Relaxed structures: Ca2Ru2O7

In Ca2Ru2O7, one O atom in 28 (next to 2 Ru) was replaced by F or P. All runs used one cell of 44 atoms, in which the atoms and the lattice relaxed.

F substituting for O (next to 2 Ru) in Ca2Ru2O7 (I41/amd), 1 in 28, relaxed in r2SCAN:
{"group": "Pmm2", "cell": {"a": 7.172, "b": 7.241, "c": 10.158}, "sites": [["Ca", "2e", 0.2535, 0, 0.3825], ["Ca", "2f", 0.2552, 0.5, 0.8705], ["Ca", "2g", 0, 0.2571, 0.6204], ["Ca", "2h", 0.5, 0.2453, 0.1215], ["F", "1b", 0, 0.5, 0.0407], ["O", "1a", 0, 0, 0.2038], ["O", "1a", 0, 0, 0.5043], ["O", "1a", 0, 0, 0.8139], ["O", "1b", 0, 0.5, 0.4468], ["O", "1b", 0, 0.5, 0.7511], ["O", "1c", 0.5, 0, 0.2528], ["O", "1c", 0.5, 0, 0.562], ["O", "1c", 0.5, 0, 0.9455], ["O", "1d", 0.5, 0.5, 0.0026], ["O", "1d", 0.5, 0.5, 0.3107], ["O", "1d", 0.5, 0.5, 0.6931], ["O", "4i", 0.1899, 0.3123, 0.2473], ["O", "4i", 0.1934, 0.1906, 0.0028], ["O", "4i", 0.3048, 0.3066, 0.4985], ["O", "4i", 0.3081, 0.1948, 0.7503], ["Ru", "2e", 0.2489, 0, 0.8714], ["Ru", "2f", 0.2505, 0.5, 0.3717], ["Ru", "2g", 0, 0.2347, 0.1267], ["Ru", "2h", 0.5, 0.2504, 0.6237]]}

F substituting for O (next to 2 Ru) in Ca2Ru2O7 (I41/amd), 1 in 28, relaxed in PBEsol:
{"group": "Pmm2", "cell": {"a": 7.15, "b": 7.217, "c": 10.122}, "sites": [["Ca", "2e", 0.2542, 0, 0.383], ["Ca", "2f", 0.2559, 0.5, 0.8694], ["Ca", "2g", 0, 0.2571, 0.62], ["Ca", "2h", 0.5, 0.2452, 0.1212], ["F", "1b", 0, 0.5, 0.0405], ["O", "1a", 0, 0, 0.2043], ["O", "1a", 0, 0, 0.504], ["O", "1a", 0, 0, 0.8141], ["O", "1b", 0, 0.5, 0.4471], ["O", "1b", 0, 0.5, 0.7508], ["O", "1c", 0.5, 0, 0.2525], ["O", "1c", 0.5, 0, 0.5611], ["O", "1c", 0.5, 0, 0.9461], ["O", "1d", 0.5, 0.5, 0.002], ["O", "1d", 0.5, 0.5, 0.3115], ["O", "1d", 0.5, 0.5, 0.6924], ["O", "4i", 0.1902, 0.3124, 0.2472], ["O", "4i", 0.1938, 0.1905, 0.003], ["O", "4i", 0.304, 0.306, 0.4987], ["O", "4i", 0.3082, 0.1947, 0.7504], ["Ru", "2e", 0.249, 0, 0.8719], ["Ru", "2f", 0.2504, 0.5, 0.372], ["Ru", "2g", 0, 0.2348, 0.127], ["Ru", "2h", 0.5, 0.2504, 0.6238]]}

P substituting for O (next to 2 Ru) in Ca2Ru2O7 (I41/amd), 1 in 28, relaxed in r2SCAN:
{"group": "Pmm2", "cell": {"a": 7.218, "b": 7.336, "c": 10.213}, "sites": [["Ca", "2e", 0.2481, 0, 0.3771], ["Ca", "2f", 0.2733, 0.5, 0.8515], ["Ca", "2g", 0, 0.246, 0.6314], ["Ca", "2h", 0.5, 0.2567, 0.1341], ["O", "1a", 0, 0, 0.2246], ["O", "1a", 0, 0, 0.5081], ["O", "1a", 0, 0, 0.8034], ["O", "1b", 0, 0.5, 0.4342], ["O", "1b", 0, 0.5, 0.7574], ["O", "1c", 0.5, 0, 0.2505], ["O", "1c", 0.5, 0, 0.5658], ["O", "1c", 0.5, 0, 0.9224], ["O", "1d", 0.5, 0.5, 0.3026], ["O", "1d", 0.5, 0.5, 0.6923], ["O", "1d", 0.5, 0.5, 0.9995], ["O", "4i", 0.1963, 0.1764, 0.0008], ["O", "4i", 0.203, 0.3029, 0.2529], ["O", "4i", 0.3009, 0.1975, 0.7465], ["O", "4i", 0.3098, 0.313, 0.4993], ["P", "1b", 0, 0.5, 0.0725], ["Ru", "2e", 0.2515, 0, 0.8712], ["Ru", "2f", 0.2496, 0.5, 0.3747], ["Ru", "2g", 0, 0.2285, 0.1239], ["Ru", "2h", 0.5, 0.2466, 0.6206]]}

P substituting for O (next to 2 Ru) in Ca2Ru2O7 (I41/amd), 1 in 28, relaxed in PBEsol:
{"group": "Pmm2", "cell": {"a": 7.189, "b": 7.314, "c": 10.174}, "sites": [["Ca", "2e", 0.2487, 0, 0.378], ["Ca", "2f", 0.2735, 0.5, 0.8511], ["Ca", "2g", 0, 0.2453, 0.632], ["Ca", "2h", 0.5, 0.2576, 0.1353], ["O", "1a", 0, 0, 0.2268], ["O", "1a", 0, 0, 0.5087], ["O", "1a", 0, 0, 0.803], ["O", "1b", 0, 0.5, 0.4328], ["O", "1b", 0, 0.5, 0.7575], ["O", "1c", 0.5, 0, 0.2506], ["O", "1c", 0.5, 0, 0.5659], ["O", "1c", 0.5, 0, 0.9211], ["O", "1d", 0.5, 0.5, 0.3017], ["O", "1d", 0.5, 0.5, 0.6923], ["O", "1d", 0.5, 0.5, 0.9994], ["O", "4i", 0.1959, 0.176, 0.0013], ["O", "4i", 0.2031, 0.3023, 0.2522], ["O", "4i", 0.3001, 0.1982, 0.7463], ["O", "4i", 0.3095, 0.3127, 0.499], ["P", "1b", 0, 0.5, 0.0696], ["Ru", "2e", 0.2514, 0, 0.8712], ["Ru", "2f", 0.2494, 0.5, 0.3744], ["Ru", "2g", 0, 0.2274, 0.1248], ["Ru", "2h", 0.5, 0.2469, 0.6208]]}
